Relaxed structures: InGa2Sb2Bi

In InGa2Sb2Bi, every Sb atom was replaced by N, P or As. Each began in the structure of InGa2Sb2Bi, and the atoms and the lattice relaxed within its symmetry.

InGa2As2Bi (P3m1), held on the lattice of InGa2Sb2Bi, relaxed in PBEsol (VASP):
{"group": "P3m1", "cell": {"a": 4.471, "c": 10.957}, "sites": [["As", "1b", "1/3", "2/3", 0.2576], ["As", "1c", "2/3", "1/3", 0.5626], ["Bi", "1a", 0, 0, 0.9277], ["Ga", "1b", "1/3", "2/3", 0.0256], ["Ga", "1c", "2/3", "1/3", 0.329], ["In", "1a", 0, 0, 0.6475]]}
